Relaxed structures: La4CSe3

Films of La4CSe3 were cut with (010) or (110) faces. Each has the bulk's composition, and bare surfaces. Indices refer to the conventional cell of the ordered crystal (P2/c). The in-plane lattice was held at the bulk's, and all atoms relaxed.

La4CSe3 (P2/c), relaxed in PBEsol:
{"group": "P2/c", "cell": {"a": 7.322, "b": 8.377, "c": 7.12, "beta": 109.42}, "sites": [["C", "2e", 0, 0.1308, 0.25], ["La", "4g", 0.2166, 0.1082, 0.0031], ["La", "4g", 0.2303, 0.3498, 0.476], ["Se", "2e", 0, 0.3761, 0.75], ["Se", "2f", 0.5, 0.1246, 0.75], ["Se", "2f", 0.5, 0.377, 0.25]]}

The (010) surface of La4CSe3 (P2/c), 8.4 Å film, relaxed in r2SCAN:
16
Lattice="7.2232 0.0013 0 -2.4636 6.9998 0 0 0 19.3143" pbc="T T F"
Se 5.417 0.001 6.349
Se 0.574 3.5 6.577
La 2.85 1.565 6.837
La -1.702 5.435 6.837
C 1.806 0 8.411
Se 4.186 3.501 8.591
La 6.656 1.519 8.676
La 1.715 5.483 8.676
La 3.044 1.518 10.639
La -1.896 5.482 10.639
Se 0.574 3.5 10.723
C 5.417 0.001 10.903
La 6.462 1.566 12.477
La 1.909 5.436 12.477
Se 4.186 3.501 12.737
Se 1.806 0 12.965

The (010) surface of La4CSe3 (P2/c), 8.4 Å film, relaxed in PBEsol:
16
Lattice="7.1204 -0.0021 0 -2.4318 6.9061 0 0 0 19.3143" pbc="T T F"
Se 5.34 -0.002 6.395
Se 0.564 3.453 6.606
La 2.807 1.545 6.861
La -1.679 5.36 6.861
C 1.78 -0.001 8.453
Se 4.124 3.452 8.598
La 6.559 1.507 8.696
La 1.69 5.396 8.696
La 2.999 1.508 10.618
La -1.871 5.397 10.618
Se 0.564 3.453 10.716
C 5.34 -0.002 10.862
La 6.368 1.544 12.453
La 1.881 5.359 12.453
Se 4.124 3.452 12.708
Se 1.78 -0.001 12.92

The (110) surface of La4CSe3 (P2/c), 10.7 Å film, relaxed in r2SCAN:
32
Lattice="7.2232 0.0008 0 -2.4636 11.0142 0 0 0 22.8034" pbc="T T F"
Se 5.463 4.053 6.544
Se 0.758 9.55 6.595
La 4.356 1.26 6.828
La -0.399 6.787 7.177
Se 6.681 0.269 8.017
La 0.744 3.402 8.127
La 3.093 8.232 8.229
C 1.592 5.762 8.382
La 4.068 4.94 9.211
C 5.388 7.381 9.192
Se 3.038 1.857 9.322
La -0.736 9.86 9.322
La 0.551 6.308 10.611
Se -0.645 3.538 10.709
Se 1.787 9.046 10.736
La 5.399 0.79 10.91
La 4.29 7.872 11.893
Se 3.111 5.123 12.094
Se -1.785 10.629 12.068
La 1.915 2.354 12.193
Se -0.572 6.804 13.481
La 0.738 9.815 13.481
C 4.301 1.281 13.612
La 5.621 3.722 13.592
C 0.874 2.899 14.421
La 6.596 0.43 14.574
La 1.722 5.26 14.676
Se 3.008 8.393 14.786
La 2.865 1.874 15.626
La 5.333 7.402 15.976
Se -0.756 10.126 16.209
Se 4.226 4.609 16.259

The (110) surface of La4CSe3 (P2/c), 10.7 Å film, relaxed in PBEsol:
32
Lattice="7.1204 -0.0013 0 -2.4318 10.8564 0 0 0 22.8034" pbc="T T F"
Se 5.365 4.003 6.608
Se 0.736 9.413 6.667
La 4.287 1.246 6.876
La -0.409 6.694 7.239
Se 6.585 0.262 8.059
La 0.718 3.339 8.166
La 3.042 8.09 8.252
C 1.581 5.701 8.421
Se 2.987 1.824 9.344
La 4.02 4.839 9.264
C 5.312 7.271 9.261
La -0.718 9.739 9.363
La 0.531 6.217 10.637
Se -0.627 3.484 10.717
Se 1.775 8.909 10.734
La 5.313 0.785 10.912
La 4.235 7.75 11.892
Se 3.055 5.052 12.087
Se -1.778 10.484 12.069
La 1.897 2.319 12.166
La 0.714 9.653 13.44
C 4.236 1.263 13.542
La 5.528 3.695 13.539
Se -0.559 6.712 13.459
C 0.847 2.834 14.382
La 6.506 0.445 14.552
La 1.71 5.197 14.638
Se 2.964 8.273 14.745
La 2.837 1.842 15.564
La 5.262 7.288 15.927
Se -0.74 9.979 16.137
Se 4.183 4.531 16.195
